Relaxed structures: SnSi5

Shear strain was applied to SnSi5 between [0001] and [11-20]. The strain is the decrease of the right angle between them, in hundredths of a radian. Only the atoms relaxed in the strained cells.

SnSi5 (P3m1), relaxed in rSCAN (GPAW):
{"group": "P3m1", "cell": {"a": 3.977, "c": 9.78}, "sites": [["Si", "1a", 0, 0, 0.4834], ["Si", "1b", "1/3", "2/3", 0.0911], ["Si", "1b", "1/3", "2/3", 0.8517], ["Si", "1c", "2/3", "1/3", 0.1668], ["Si", "1c", "2/3", "1/3", 0.4081], ["Sn", "1a", 0, 0, 0.7488]]}

SnSi5 (P3m1), relaxed in LDA (SIESTA):
{"group": "P3m1", "cell": {"a": 3.96, "c": 9.736}, "sites": [["Si", "1a", 0, 0, 0.4832], ["Si", "1b", "1/3", "2/3", 0.0916], ["Si", "1b", "1/3", "2/3", 0.8518], ["Si", "1c", "2/3", "1/3", 0.1667], ["Si", "1c", "2/3", "1/3", 0.4085], ["Sn", "1a", 0, 0, 0.7482]]}

SnSi5 (P3m1), +1.2% shear strain between [0001] and [11-20], relaxed in r2SCAN (VASP):
6
Lattice="0.0119 1.9878 -3.443 0.0119 1.9878 3.443 9.7826 0.0587 0" pbc="T T T"
Si 1.644 1.997 -1.148
Si 4.004 2.008 -1.148
Sn 7.324 0.052 0
Si 4.752 3.996 0
Si 0.904 1.997 1.148
Si 8.346 2.038 1.147

SnSi5 (P3m1), +1.2% shear strain between [0001] and [11-20], relaxed in PBEsol (VASP):
6
Lattice="0.0119 1.9834 -3.4353 0.0119 1.9834 3.4353 9.7673 0.0586 0" pbc="T T T"
Si 1.641 1.994 -1.145
Si 3.999 2.002 -1.145
Sn 7.305 0.052 0
Si 4.741 3.986 0
Si 0.909 1.994 1.145
Si 8.337 2.033 1.145

SnSi5 (P3m1), +1.2% shear strain between [0001] and [11-20], relaxed in rSCAN (GPAW):
6
Lattice="0.0119 1.9883 -3.4438 0.0119 1.9883 3.4438 9.7799 0.0588 0" pbc="T T T"
Si 1.643 1.998 -1.148
Si 4.004 2.009 -1.148
Sn 7.323 0.052 0
Si 4.752 3.997 0
Si 0.903 1.997 1.148
Si 8.342 2.038 1.148

SnSi5 (P3m1), +2.4% shear strain between [0001] and [11-20], relaxed in r2SCAN (VASP):
6
Lattice="0.0238 1.9878 -3.443 0.0238 1.9878 3.443 9.7826 0.1175 0" pbc="T T T"
Si 1.656 2.007 -1.148
Si 4.016 2.028 -1.148
Sn 7.324 0.104 0
Si 4.775 4.017 0
Si 0.916 2.006 1.148
Si 8.358 2.088 1.148

SnSi5 (P3m1), +2.4% shear strain between [0001] and [11-20], relaxed in PBEsol (VASP):
6
Lattice="0.0238 1.9834 -3.4353 0.0238 1.9834 3.4353 9.7673 0.1172 0" pbc="T T T"
Si 1.653 2.004 -1.145
Si 4.011 2.023 -1.146
Sn 7.304 0.103 0
Si 4.764 4.006 0
Si 0.921 2.004 1.145
Si 8.35 2.082 1.145

SnSi5 (P3m1), +3.6% shear strain between [0001] and [11-20], relaxed in r2SCAN (VASP):
6
Lattice="0.0357 1.9878 -3.443 0.0357 1.9878 3.443 9.7826 0.1762 0" pbc="T T T"
Si 1.668 2.017 -1.148
Si 4.028 2.048 -1.148
Sn 7.323 0.156 0
Si 4.799 4.037 0
Si 0.928 2.015 1.147
Si 8.371 2.138 1.148

SnSi5 (P3m1), +3.6% shear strain between [0001] and [11-20], relaxed in PBEsol (VASP):
6
Lattice="0.0357 1.9834 -3.4353 0.0357 1.9834 3.4353 9.7673 0.1758 0" pbc="T T T"
Si 1.665 2.014 -1.145
Si 4.023 2.043 -1.145
Sn 7.304 0.156 0
Si 4.789 4.026 0
Si 0.932 2.014 1.145
Si 8.362 2.132 1.145

SnSi5 (P3m1), +3.6% shear strain between [0001] and [11-20], relaxed in LDA (SIESTA):
6
Lattice="0.0356 1.9801 -3.4297 0.0356 1.9801 3.4297 9.736 0.1756 0" pbc="T T T"
Si 1.659 2.01 -1.143
Si 4.012 2.042 -1.143
Sn 7.282 0.154 0
Si 4.774 4.021 0
Si 0.929 2.009 1.143
Si 8.331 2.128 1.143
